Relaxed structures: Sn3Ge5

The amount of As in Sn3Ge5 was varied, by putting it in place of one Ge atom (site 4 of 5) in cells of 32 and 16 atoms. In each cell the atoms and the lattice relaxed.

Sn3Ge5 (Pmc21), relaxed in PBEsol (Quantum ESPRESSO):
{"group": "Pmc2_1", "cell": {"a": 4.247, "b": 7.364, "c": 13.877}, "sites": [["Ge", "2a", 0, 0.0139, 0.5988], ["Ge", "2a", 0, 0.338, 0.6481], ["Ge", "2b", 0.5, 0.1802, 0.3469], ["Ge", "2b", 0.5, 0.4879, 0.5886], ["Ge", "2b", 0.5, 0.4882, 0.4107], ["Sn", "2a", 0, 0.0097, 0.4098], ["Sn", "2a", 0, 0.3476, 0.8411], ["Sn", "2b", 0.5, 0.1707, 0.156]]}

Sn3Ge5 (Pmc21), relaxed in PBE (CP2K):
{"group": "Pmc2_1", "cell": {"a": 4.336, "b": 7.517, "c": 14.165}, "sites": [["Ge", "2a", 0, 0.0133, 0.5984], ["Ge", "2a", 0, 0.337, 0.6484], ["Ge", "2b", 0.5, 0.1803, 0.3469], ["Ge", "2b", 0.5, 0.4876, 0.5885], ["Ge", "2b", 0.5, 0.4881, 0.4105], ["Sn", "2a", 0, 0.0102, 0.4097], ["Sn", "2a", 0, 0.3466, 0.8417], ["Sn", "2b", 0.5, 0.1708, 0.1558]]}

As substituting for Ge (site 4 of 5) in Sn3Ge5 (Pmc21), 5% As, relaxed in PBEsol (Quantum ESPRESSO):
32
Lattice="8.5433 0 0 4.2716 -7.3634 0.0063 -4.2716 0.012 -13.8673" pbc="T T T"
Ge 2.136 -3.572 -12.632
Ge 6.407 -3.582 -12.635
Ge -0.007 -0.092 -12.487
Ge 4.278 -0.092 -12.487
Ge -0.001 -2.485 -11.815
Ge 4.272 -2.485 -11.815
Sn 2.136 -6.087 -11.702
Sn 6.407 -6.102 -11.723
Ge 6.407 -6.033 -9.069
Sn -0.013 -2.547 -9.131
Sn 4.284 -2.547 -9.131
Ge 2.136 -6.034 -9.041
Sn 4.278 -7.274 -8.192
Sn 8.537 -7.274 -8.192
Ge 6.407 -3.767 -8.183
Ge 2.136 -3.749 -8.192
As 2.136 -3.781 -5.691
Ge 6.407 -3.758 -5.72
Ge 4.26 -7.259 -5.572
Ge 8.555 -7.259 -5.572
Ge 4.332 -4.877 -4.862
Ge 8.483 -4.877 -4.862
Sn 6.407 -1.251 -4.759
Sn 2.136 -1.203 -4.758
Sn 4.283 -4.807 -2.183
Sn 8.531 -4.807 -2.183
Ge 2.136 -1.34 -2.11
Ge 6.407 -1.316 -2.107
Ge 2.136 -3.615 -1.242
Ge 6.407 -3.588 -1.234
Sn 0.006 -0.081 -1.248
Sn 4.265 -0.081 -1.248

As substituting for Ge (site 4 of 5) in Sn3Ge5 (Pmc21), 5% As, relaxed in PBE (CP2K):
32
Lattice="8.7203 0 0 4.3601 -7.5135 0.0064 -4.3601 0.0121 -14.1654" pbc="T T T"
Ge 6.54 -3.652 -12.908
Ge 2.18 -3.645 -12.907
Ge -0.006 -0.089 -12.762
Ge 4.366 -0.089 -12.762
Ge 0 -2.528 -12.067
Ge 4.36 -2.528 -12.067
Sn 2.18 -6.213 -11.954
Sn 6.54 -6.226 -11.972
Ge 6.54 -6.157 -9.261
Sn -0.015 -2.592 -9.321
Sn 4.376 -2.592 -9.321
Ge 2.18 -6.16 -9.234
Sn 4.367 -7.422 -8.366
Sn 8.714 -7.422 -8.366
Ge 2.18 -3.825 -8.376
Ge 6.54 -3.845 -8.36
As 2.18 -3.854 -5.824
Ge 6.54 -3.839 -5.845
Ge 4.347 -7.412 -5.697
Ge 8.734 -7.412 -5.697
Ge 4.415 -4.981 -4.965
Ge 8.665 -4.981 -4.965
Sn 6.54 -1.279 -4.862
Sn 2.18 -1.227 -4.861
Sn 4.369 -4.911 -2.221
Sn 8.711 -4.911 -2.221
Ge 2.18 -1.365 -2.151
Ge 6.54 -1.345 -2.151
Ge 2.18 -3.686 -1.267
Ge 6.54 -3.663 -1.263
Sn 0.004 -0.084 -1.274
Sn 4.356 -0.084 -1.274

As substituting for Ge (site 4 of 5) in Sn3Ge5 (Pmc21), 10% As, relaxed in PBEsol (Quantum ESPRESSO):
16
Lattice="4.3219 0 0 0 7.3457 -0.0077 0 -0.0145 13.8223" pbc="T T T"
Ge 2.161 3.768 1.221
Ge 0 7.236 1.383
Ge 0 4.833 2.034
Sn 2.161 1.247 2.132
Sn 0 4.777 4.725
Ge 2.161 1.299 4.796
Sn 0 0.075 5.638
Ge 2.161 3.58 5.654
As 2.161 3.569 8.148
Ge 0 0.089 8.25
Ge 0 2.485 8.944
Sn 2.161 6.147 9.078
Sn 0 2.544 11.636
Ge 2.161 6.018 11.729
Ge 2.161 3.732 12.573
Sn 0 7.251 12.575

As substituting for Ge (site 4 of 5) in Sn3Ge5 (Pmc21), 10% As, relaxed in r2SCAN+D3(BJ) (GPAW):
16
Lattice="4.3046 0 0 0 7.3185 -0.0058 0 -0.011 13.7748" pbc="T T T"
Ge 2.152 3.747 1.222
Ge 0 7.209 1.375
Ge 0 4.815 2.031
Sn 2.152 1.235 2.13
Sn 0 4.766 4.708
Ge 2.152 1.292 4.78
Sn 0 0.078 5.626
Ge 2.152 3.57 5.627
As 2.152 3.56 8.116
Ge 0 0.093 8.227
Ge 0 2.482 8.917
Sn 2.152 6.129 9.052
Sn 0 2.538 11.594
Ge 2.152 5.999 11.688
Ge 2.152 3.719 12.529
Sn 0 7.227 12.531

As substituting for Ge (site 4 of 5) in Sn3Ge5 (Pmc21), 10% As, relaxed in PBE (CP2K):
16
Lattice="4.4095 0 0 0 7.4975 -0.0088 0 -0.0166 14.1348" pbc="T T T"
Ge 2.205 3.844 1.249
Ge 0 7.389 1.402
Ge 0 4.942 2.082
Sn 2.205 1.269 2.183
Sn 0 4.892 4.834
Ge 2.205 1.326 4.906
Sn 0 0.08 5.775
Ge 2.205 3.657 5.774
As 2.205 3.641 8.317
Ge 0 0.085 8.436
Ge 0 2.54 9.145
Sn 2.205 6.261 9.281
Sn 0 2.588 11.909
Ge 2.205 6.132 11.994
Ge 2.205 3.805 12.864
Sn 0 7.395 12.856
